Relaxed structures: Mg3CdZn3O7

Biaxial strain was applied to Mg3CdZn3O7 in the (0001) plane. Positive strain is tensile. Indices refer to the conventional cell of the ordered crystal (R3m). The atoms and the rest of the lattice relaxed, so that the only stress is the imposed one.

Mg3CdZn3O7 (R3m), relaxed in PBEsol (VASP):
{"group": "R3m", "cell": {"a": 3.263, "c": 56.638}, "sites": [["Cd", "3a", 0, 0, 0.8558], ["Mg", "3a", 0, 0, 0.1396], ["Mg", "3a", 0, 0, 0.4265], ["Mg", "3a", 0, 0, 0.7135], ["O", "3a", 0, 0, 0.1047], ["O", "3a", 0, 0, 0.2529], ["O", "3a", 0, 0, 0.3917], ["O", "3a", 0, 0, 0.5407], ["O", "3a", 0, 0, 0.6787], ["O", "3a", 0, 0, 0.817], ["O", "3a", 0, 0, 0.9657], ["Zn", "3a", 0, 0, 0.0004], ["Zn", "3a", 0, 0, 0.2877], ["Zn", "3a", 0, 0, 0.575]]}

Mg3CdZn3O7 (R3m), -2.4% biaxial strain in the (0001) plane, relaxed in r2SCAN (VASP):
{"group": "R3m", "cell": {"a": 3.182, "c": 57.681}, "sites": [["Cd", "3a", 0, 0, 0.855], ["Mg", "3a", 0, 0, 0.1389], ["Mg", "3a", 0, 0, 0.4262], ["Mg", "3a", 0, 0, 0.7135], ["O", "3a", 0, 0, 0.1049], ["O", "3a", 0, 0, 0.2534], ["O", "3a", 0, 0, 0.3922], ["O", "3a", 0, 0, 0.541], ["O", "3a", 0, 0, 0.6796], ["O", "3a", 0, 0, 0.8169], ["O", "3a", 0, 0, 0.9664], ["Zn", "3a", 0, 0, 0.0003], ["Zn", "3a", 0, 0, 0.2873], ["Zn", "3a", 0, 0, 0.5745]]}

Mg3CdZn3O7 (R3m), -2.4% biaxial strain in the (0001) plane, relaxed in PBEsol (VASP):
{"group": "R3m", "cell": {"a": 3.185, "c": 57.647}, "sites": [["Cd", "3a", 0, 0, 0.8551], ["Mg", "3a", 0, 0, 0.1392], ["Mg", "3a", 0, 0, 0.4262], ["Mg", "3a", 0, 0, 0.7134], ["O", "3a", 0, 0, 0.1051], ["O", "3a", 0, 0, 0.2534], ["O", "3a", 0, 0, 0.3921], ["O", "3a", 0, 0, 0.5409], ["O", "3a", 0, 0, 0.6793], ["O", "3a", 0, 0, 0.8172], ["O", "3a", 0, 0, 0.9662], ["Zn", "3a", 0, 0, 0.0001], ["Zn", "3a", 0, 0, 0.2873], ["Zn", "3a", 0, 0, 0.5745]]}

Mg3CdZn3O7 (R3m), -1.2% biaxial strain in the (0001) plane, relaxed in r2SCAN (VASP):
{"group": "R3m", "cell": {"a": 3.221, "c": 57.19}, "sites": [["Cd", "3a", 0, 0, 0.1447], ["Mg", "3a", 0, 0, 0.2864], ["Mg", "3a", 0, 0, 0.5737], ["Mg", "3a", 0, 0, 0.8609], ["O", "3a", 0, 0, 0.0339], ["O", "3a", 0, 0, 0.1832], ["O", "3a", 0, 0, 0.3207], ["O", "3a", 0, 0, 0.4592], ["O", "3a", 0, 0, 0.6081], ["O", "3a", 0, 0, 0.7468], ["O", "3a", 0, 0, 0.8953], ["Zn", "3a", 0, 0, 0.4252], ["Zn", "3a", 0, 0, 0.7124], ["Zn", "3a", 0, 0, 0.9995]]}

Mg3CdZn3O7 (R3m), -1.2% biaxial strain in the (0001) plane, relaxed in PBEsol (VASP):
{"group": "R3m", "cell": {"a": 3.224, "c": 57.14}, "sites": [["Cd", "3a", 0, 0, 0.1446], ["Mg", "3a", 0, 0, 0.2866], ["Mg", "3a", 0, 0, 0.5736], ["Mg", "3a", 0, 0, 0.8606], ["O", "3a", 0, 0, 0.0341], ["O", "3a", 0, 0, 0.1829], ["O", "3a", 0, 0, 0.321], ["O", "3a", 0, 0, 0.4592], ["O", "3a", 0, 0, 0.6081], ["O", "3a", 0, 0, 0.7468], ["O", "3a", 0, 0, 0.8951], ["Zn", "3a", 0, 0, 0.4252], ["Zn", "3a", 0, 0, 0.7125], ["Zn", "3a", 0, 0, 0.9997]]}

Mg3CdZn3O7 (R3m), +1.2% biaxial strain in the (0001) plane, relaxed in r2SCAN (VASP):
{"group": "R3m", "cell": {"a": 3.299, "c": 56.216}, "sites": [["Cd", "3a", 0, 0, 0.1439], ["Mg", "3a", 0, 0, 0.2863], ["Mg", "3a", 0, 0, 0.5734], ["Mg", "3a", 0, 0, 0.8604], ["O", "3a", 0, 0, 0.0345], ["O", "3a", 0, 0, 0.1834], ["O", "3a", 0, 0, 0.3214], ["O", "3a", 0, 0, 0.4594], ["O", "3a", 0, 0, 0.6085], ["O", "3a", 0, 0, 0.7472], ["O", "3a", 0, 0, 0.8955], ["Zn", "3a", 0, 0, 0.4247], ["Zn", "3a", 0, 0, 0.712], ["Zn", "3a", 0, 0, 0.9994]]}

Mg3CdZn3O7 (R3m), +1.2% biaxial strain in the (0001) plane, relaxed in PBEsol (VASP):
{"group": "R3m", "cell": {"a": 3.302, "c": 56.139}, "sites": [["Cd", "3a", 0, 0, 0.1438], ["Mg", "3a", 0, 0, 0.2864], ["Mg", "3a", 0, 0, 0.5733], ["Mg", "3a", 0, 0, 0.8601], ["O", "3a", 0, 0, 0.0346], ["O", "3a", 0, 0, 0.1831], ["O", "3a", 0, 0, 0.3216], ["O", "3a", 0, 0, 0.4595], ["O", "3a", 0, 0, 0.6086], ["O", "3a", 0, 0, 0.7473], ["O", "3a", 0, 0, 0.8954], ["Zn", "3a", 0, 0, 0.4247], ["Zn", "3a", 0, 0, 0.7121], ["Zn", "3a", 0, 0, 0.9995]]}

Mg3CdZn3O7 (R3m), +2.4% biaxial strain in the (0001) plane, relaxed in r2SCAN (VASP):
{"group": "R3m", "cell": {"a": 3.338, "c": 55.741}, "sites": [["Cd", "3a", 0, 0, 0.8565], ["Mg", "3a", 0, 0, 0.1398], ["Mg", "3a", 0, 0, 0.4267], ["Mg", "3a", 0, 0, 0.7137], ["O", "3a", 0, 0, 0.1043], ["O", "3a", 0, 0, 0.2527], ["O", "3a", 0, 0, 0.3912], ["O", "3a", 0, 0, 0.5405], ["O", "3a", 0, 0, 0.6783], ["O", "3a", 0, 0, 0.8165], ["O", "3a", 0, 0, 0.9653], ["Zn", "3a", 0, 0, 0.0007], ["Zn", "3a", 0, 0, 0.2882], ["Zn", "3a", 0, 0, 0.5756]]}

Mg3CdZn3O7 (R3m), +2.4% biaxial strain in the (0001) plane, relaxed in PBEsol (VASP):
{"group": "R3m", "cell": {"a": 3.341, "c": 55.647}, "sites": [["Cd", "3a", 0, 0, 0.8566], ["Mg", "3a", 0, 0, 0.1401], ["Mg", "3a", 0, 0, 0.4268], ["Mg", "3a", 0, 0, 0.7136], ["O", "3a", 0, 0, 0.1045], ["O", "3a", 0, 0, 0.2525], ["O", "3a", 0, 0, 0.3912], ["O", "3a", 0, 0, 0.5404], ["O", "3a", 0, 0, 0.6781], ["O", "3a", 0, 0, 0.8168], ["O", "3a", 0, 0, 0.9651], ["Zn", "3a", 0, 0, 0.0006], ["Zn", "3a", 0, 0, 0.2881], ["Zn", "3a", 0, 0, 0.5755]]}

Mg3CdZn3O7 (R3m), +2.4% biaxial strain in the (0001) plane, other dimensions held, relaxed in r2SCAN (VASP):
{"group": "R3m", "cell": {"a": 3.338, "c": 56.705}, "sites": [["Cd", "3a", 0, 0, 0.8564], ["Mg", "3a", 0, 0, 0.1397], ["Mg", "3a", 0, 0, 0.4266], ["Mg", "3a", 0, 0, 0.7136], ["O", "3a", 0, 0, 0.1045], ["O", "3a", 0, 0, 0.2528], ["O", "3a", 0, 0, 0.3915], ["O", "3a", 0, 0, 0.5405], ["O", "3a", 0, 0, 0.6786], ["O", "3a", 0, 0, 0.8168], ["O", "3a", 0, 0, 0.9655], ["Zn", "3a", 0, 0, 0.0005], ["Zn", "3a", 0, 0, 0.2879], ["Zn", "3a", 0, 0, 0.5752]]}

Mg3CdZn3O7 (R3m), +2.4% biaxial strain in the (0001) plane, other dimensions held, relaxed in PBEsol (VASP):
{"group": "R3m", "cell": {"a": 3.341, "c": 56.638}, "sites": [["Cd", "3a", 0, 0, 0.8565], ["Mg", "3a", 0, 0, 0.14], ["Mg", "3a", 0, 0, 0.4267], ["Mg", "3a", 0, 0, 0.7135], ["O", "3a", 0, 0, 0.1047], ["O", "3a", 0, 0, 0.2527], ["O", "3a", 0, 0, 0.3914], ["O", "3a", 0, 0, 0.5405], ["O", "3a", 0, 0, 0.6783], ["O", "3a", 0, 0, 0.8171], ["O", "3a", 0, 0, 0.9653], ["Zn", "3a", 0, 0, 0.0004], ["Zn", "3a", 0, 0, 0.2878], ["Zn", "3a", 0, 0, 0.5752]]}
